Relaxed structures from a DFT study of Cu on Ta's site in Ta3N5 (Cmcm)

They can include metastable forms and reference structures, such as a clean host or a free molecule. Learned potentials proposed many of the starting structures, and made any amorphous part.

A periodic cell (CuN50Ta29, charge -2, net moment 2 μB), relaxed in DD-RSH-CAM:
80
Lattice="0 -10.2616 0 0 0 10.2984 -9.6807 -5.1308 0" pbc="T T T"
Ta -7.725 -11.627 0.602
Ta -3.86 -11.633 0.615
Ta -9.677 -6.496 0.626
Ta -5.812 -6.502 0.616
Ta -1.945 -6.498 0.603
N -0.001 -7.087 0.742
N -5.796 -12.242 0.761
N -7.747 -7.101 0.773
N -3.886 -7.11 0.759
N -1.936 -1.97 0.774
N -7.745 -9.784 1.218
N -3.888 -9.783 1.218
N -0.002 -9.777 1.23
N -1.944 -4.653 1.217
N -5.8 -4.65 1.219
N -0.003 -2.496 2.546
N -7.726 -12.679 2.56
Ta -7.771 -8.267 2.578
Ta -3.891 -8.252 2.571
Ta -0.013 -8.208 2.555
N -5.814 -7.576 2.567
N -1.959 -7.55 2.558
Ta -5.816 -3.119 2.578
Ta -1.935 -3.135 2.579
N -3.871 -2.443 2.574
N -9.678 -14.97 3.723
N -7.738 -9.802 3.941
N -3.865 -9.789 3.929
N -5.811 -4.658 3.932
N -1.941 -4.671 3.939
N -0.002 -7.117 4.331
N -5.803 -12.25 4.382
N -7.746 -7.117 4.374
N -3.88 -7.119 4.378
N -1.935 -1.988 4.378
Ta -3.858 -11.639 4.539
Ta -5.818 -6.508 4.541
Ta -7.756 -11.688 4.556
Ta -1.925 -6.555 4.557
Ta -9.677 -6.477 4.604
Ta -7.74 -8.912 5.747
Ta -1.932 -3.78 5.745
Ta -3.84 -8.887 5.766
Cu -0.001 -8.792 5.812
Ta -5.838 -3.75 5.774
N -7.723 -13.393 5.933
N -9.675 -8.324 5.908
N -5.806 -8.284 5.919
N -1.957 -8.26 5.937
N -3.864 -3.153 5.919
N -9.675 -5.655 6.33
N -7.734 -10.747 6.379
N -3.854 -10.749 6.367
N -5.821 -5.616 6.364
N -1.94 -5.615 6.377
N -5.782 -12.973 7.736
Ta -7.746 -12.297 7.7
Ta -3.85 -12.28 7.715
N -7.747 -7.823 7.73
N -3.893 -7.844 7.742
Ta -1.911 -7.167 7.702
Ta -9.67 -7.088 7.683
Ta -5.808 -7.15 7.715
N -1.924 -2.685 7.727
N -9.676 -12.833 7.876
N -7.712 -10.734 9.082
N -3.873 -10.741 9.081
N -9.675 -5.593 9.091
N -5.798 -5.612 9.077
N -1.961 -5.604 9.082
N -7.719 -13.419 9.546
N -5.822 -8.275 9.542
N -1.955 -8.292 9.544
N -3.856 -3.146 9.54
N 0.001 -3.143 9.544
Ta -7.763 -8.887 9.669
Ta -3.889 -8.885 9.671
Ta -0.003 -8.858 9.655
Ta -5.799 -3.759 9.675
Ta -1.927 -3.759 9.67
